AlB3N2P2 (Cm)

The starting structure is that of BN (P-6m2), with 1/4 of the B replaced by Al and 1/2 of the N replaced by P in one ordered arrangement.

How was it computed?
We optimised the atoms and lattice with plane-wave PBE+D3(BJ) in Quantum ESPRESSO, keeping the symmetry. We then ran the hybrid HSE06@PBE (GPAW) on the result.

Computing times, on virtual CPUs of a shared server
Method | k-points | One run
PBE+D3(BJ) (Quantum ESPRESSO) | 9×5×9 | 84 s on 6 CPUs
r2SCAN+D3(BJ) (VASP) | 9×5×9 | not given
HSE06@PBE (GPAW) | 5×3×5 | not given
One run is the wall time to compute the 8-atom cell from scratch, at fixed geometry with those k-points, plus any analysis of its bands, orbitals and charges, which differs between methods.

The HSE06@PBE k-mesh misses a band edge, which was reached by a step of 0.23 eV along the PBE+D3(BJ) bands. The formation energy's elemental references include orthorhombic P.

Where are the atoms?
The crystal is monoclinic (Cm). Its primitive cell in JSON:
{"lattice_angstrom": [[0.0, 3.049, 0.0], [1.1648, 0.0, -5.1], [-6.2132, 1.5245, 0.0189]], "species": ["B", "B", "B", "N", "N", "Al", "P", "P"], "fractional": [[0.0002, 0.0345, 0.9995], [0.2825, 0.0303, 0.435], [0.7491, 0.6491, 0.5019], [0.0259, 0.2799, 0.9482], [0.7527, 0.92, 0.4947], [0.4689, 0.4399, 0.0623], [0.453, 0.8826, 0.094], [0.2677, 0.4305, 0.4645]]}

What is known of its stability?
At 0 K, the machine-learned potential PET-OMAD-S+D3(BJ) finds no imaginary vibration in a supercell of 32 atoms.

What does the calculation predict?
Property | Method and value
Band gap (eV) | PBE+D3(BJ) gives 1.59, HSE06@PBE gives 2.55
Formation energy (eV/atom) | PBE+D3(BJ) gives −0.309
Volume per atom (Å³) | PBE+D3(BJ) gives 12.07

In PBE+D3(BJ) the gap is indirect; the valence edge is mainly P p, N p and B p.